Relaxed structures: YTi2Rh3

Films of YTi2Rh3 were cut with (110) or (101) faces. Each has the bulk's composition, and bare surfaces. Indices refer to the conventional cell of the ordered crystal (P4/mmm). The in-plane lattice was held at the bulk's, and all atoms relaxed.

The (110) surface of YTi2Rh3 (P4/mmm), 8.7 Å film, relaxed in r2SCAN:
24
Lattice="10.3598 0 0 0 4.3696 0 0 0 19.5075" pbc="T T F"
Y 0 2.185 6.015
Ti 3.556 2.185 6.479
Ti 6.804 2.185 6.479
Rh 2.147 0 6.62
Rh 8.213 0 6.62
Rh 5.18 0 6.729
Y 0 0 8.552
Rh 2.14 2.185 8.629
Rh 8.219 2.185 8.629
Ti 3.549 0 8.655
Ti 6.811 0 8.655
Rh 5.18 2.185 8.683
Rh 5.18 0 10.824
Rh 2.14 0 10.879
Rh 8.219 0 10.879
Ti 3.549 2.185 10.852
Ti 6.811 2.185 10.852
Y 0 2.185 10.955
Rh 5.18 2.185 12.779
Rh 2.147 2.185 12.887
Rh 8.213 2.185 12.887
Ti 3.556 0 13.028
Ti 6.804 0 13.028
Y 0 0 13.493

The (110) surface of YTi2Rh3 (P4/mmm), 8.7 Å film, relaxed in PBEsol:
24
Lattice="10.2673 0 0 0 4.3365 0 0 0 19.5075" pbc="T T F"
Y 0 2.168 6.059
Ti 3.525 2.168 6.498
Ti 6.742 2.168 6.498
Rh 2.11 0 6.644
Rh 8.157 0 6.644
Rh 5.134 0 6.742
Y 0 0 8.571
Rh 2.101 2.168 8.637
Rh 8.166 2.168 8.637
Ti 3.513 0 8.666
Ti 6.754 0 8.666
Rh 5.134 2.168 8.685
Rh 5.134 0 10.822
Ti 3.513 2.168 10.841
Ti 6.754 2.168 10.841
Rh 2.101 0 10.871
Rh 8.166 0 10.871
Y 0 2.168 10.937
Rh 5.134 2.168 12.766
Rh 2.11 2.168 12.864
Rh 8.157 2.168 12.864
Ti 3.525 0 13.009
Ti 6.742 0 13.009
Y 0 0 13.449

The (101) surface of YTi2Rh3 (P4/mmm), 8.8 Å film, relaxed in r2SCAN:
18
Lattice="10.8107 0 0 0 3.0898 0 0 0 20.8985" pbc="T T F"
Ti 6.377 0 6.667
Rh 1.627 1.545 6.828
Y 10.089 0 7.353
Rh 4.686 1.545 7.661
Rh 7.5 1.545 8.332
Ti 2.596 0 8.4
Ti 5.646 0 9.53
Rh 0.705 1.545 9.536
Y 9.036 0 10.449
Rh 3.63 1.545 10.449
Ti 1.614 0 11.369
Rh 6.556 1.545 11.362
Ti 4.664 0 12.498
Rh 10.571 1.545 12.567
Rh 2.574 1.545 13.237
Y 7.982 0 13.546
Rh 5.634 1.545 14.07
Ti 0.884 0 14.231

The (101) surface of YTi2Rh3 (P4/mmm), 8.8 Å film, relaxed in PBEsol:
18
Lattice="10.7154 0 0 0 3.0663 0 0 0 20.8985" pbc="T T F"
Ti 6.346 0 6.694
Rh 1.628 1.533 6.847
Y 10.012 0 7.362
Rh 4.644 1.533 7.662
Ti 2.579 0 8.428
Rh 7.458 1.533 8.361
Ti 5.603 0 9.529
Rh 0.694 1.533 9.532
Y 8.956 0 10.449
Rh 3.598 1.533 10.449
Ti 1.594 0 11.369
Rh 6.502 1.533 11.367
Ti 4.617 0 12.47
Rh 10.454 1.533 12.538
Rh 2.553 1.533 13.236
Y 7.9 0 13.537
Rh 5.569 1.533 14.052
Ti 0.85 0 14.204
